Relaxed structures: BeTe

In BeTe, every Be atom was replaced by Mn, Cu or Hg. Each began in the structure of BeTe, and the atoms and the lattice relaxed within its symmetry.

BeTe (P42/mnm), relaxed in r2SCAN (VASP):
{"group": "P4_2/mnm", "cell": {"a": 6.889, "c": 4.016}, "sites": [["Be", "4f", 0.1695, 0.1695, 0], ["Te", "4g", 0.19, 0.81, 0]]}

BeTe (P42/mnm), relaxed in PBEsol (VASP):
{"group": "P4_2/mnm", "cell": {"a": 6.831, "c": 3.983}, "sites": [["Be", "4f", 0.1694, 0.1694, 0], ["Te", "4g", 0.1899, 0.8101, 0]]}

MnTe (P42/mnm), spin-polarized, not the ground state, relaxed in r2SCAN (VASP):
{"group": "P4_2/mnm", "cell": {"a": 7.694, "c": 4.589}, "sites": [["Mn", "4f", 0.1701, 0.1701, 0], ["Te", "4g", 0.191, 0.809, 0]]}

CuTe (P42/mnm), relaxed in r2SCAN (VASP):
{"group": "P4_2/mnm", "cell": {"a": 6.854, "c": 4.287}, "sites": [["Cu", "4f", 0.1363, 0.1363, 0], ["Te", "4g", 0.2232, 0.7768, 0]]}

CuTe (P42/mnm), relaxed in PBEsol (VASP):
{"group": "P4_2/mnm", "cell": {"a": 6.785, "c": 4.259}, "sites": [["Cu", "4f", 0.1358, 0.1358, 0], ["Te", "4g", 0.2248, 0.7752, 0]]}

HgTe (P42/mnm), relaxed in r2SCAN (VASP):
{"group": "P4_2/mnm", "cell": {"a": 8.038, "c": 4.655}, "sites": [["Hg", "4f", 0.1801, 0.1801, 0], ["Te", "4g", 0.181, 0.819, 0]]}
